TiMo3S8 (P-6m2)

TiMo3S8 was built from WMo3S8 (P-6m2; itself made from MoS2 by substitution) by replacing W by Ti.

Method
VASP relaxed the cell in PBE+D3(BJ), with PBE PAW potentials (S, Ti_sv, Mo_sv), a 450 eV cutoff, Gaussian smearing of 0.1 eV.

Computing times, on virtual CPUs of a shared server
Method | k-points | One run
PBE+D3(BJ) (VASP) | 12×12×2 | 2.2 min on 6 CPUs
SCAN (VASP) | 12×12×2 | 27 min on 4 CPUs
One run is the wall time to compute the 12-atom cell from scratch, at fixed geometry with those k-points, plus any analysis of its bands, orbitals and charges, which differs between methods.

The density of states is a broadened average over interpolated bands, and can be 20% or more from the value at the Fermi level itself. The formation energy's elemental references include the S8 molecule.

Properties
Formation energy (eV/atom): PBE+D3(BJ) gives −1.061
Volume per atom (Å³): PBE+D3(BJ) gives 17.46
Density of states within 0.4 eV of E_F (states/eV per atom): PBE+D3(BJ) gives 0.13

It has no band gap in PBE+D3(BJ), and the states at the Fermi level are mainly Ti d, S p and Mo d.

Structure
Hexagonal, P-6m2 (No. 187), with a = 3.181 Å, c = 23.913 Å
S 2i (2/3, 1/3, 0.1844), 2h (1/3, 2/3, 0.0642), 2i (2/3, 1/3, 0.3142), 2h (1/3, 2/3, 0.4350)
Mo 2h (1/3, 2/3, 0.2493), 1f (2/3, 1/3, 1/2)
Ti 1e (2/3, 1/3, 0)